La2PtAlSi2 (Imm2)

The starting structure is that of LaAlSi (I4_1md), with 1/2 of the Al replaced by Pt in one ordered arrangement.

We optimised the atoms and lattice with plane-wave PBE in Quantum ESPRESSO, keeping the symmetry. For comparison we relaxed it with the machine-learned potential MACE-MPA-0.

Computing times, on virtual CPUs of a shared server
Method | k-points | One run
PBE (Quantum ESPRESSO) | 8×8×8 | 2.6 min on 8 CPUs
MACE-MPA-0 | n/a | under 1 s on 1 CPU
One run is the wall time to compute the 6-atom cell from scratch, at fixed geometry with those k-points, plus any analysis of its bands, orbitals and charges, which differs between methods.

The density of states is a broadened average over interpolated bands, and can be 20% or more from the value at the Fermi level itself.

Orthorhombic, Imm2 (No. 44), with a = 4.253 Å, b = 4.309 Å, c = 14.901 Å
Al 2b (1/2, 0, 0.2927)
Si 2b (1/2, 0, 0.4593), 2a (0, 0, 0.2050)
La 2b (0, 1/2, 0.3797), 2a (0, 0, 0.6211)
Pt 2a (0, 0, 0.0421)

Formation energy (eV/atom): PBE gives −0.901, MACE-MPA-0 gives −0.939
Volume per atom (Å³): PBE gives 22.76, MACE-MPA-0 gives 22.84
Bulk modulus (GPa): MACE-MPA-0 gives 81
Density of states at E_F (states/eV per atom): PBE gives 0.64

It has no band gap in PBE.

At 0 K, MACE-MPA-0 finds no imaginary vibration in a supercell of 24 atoms.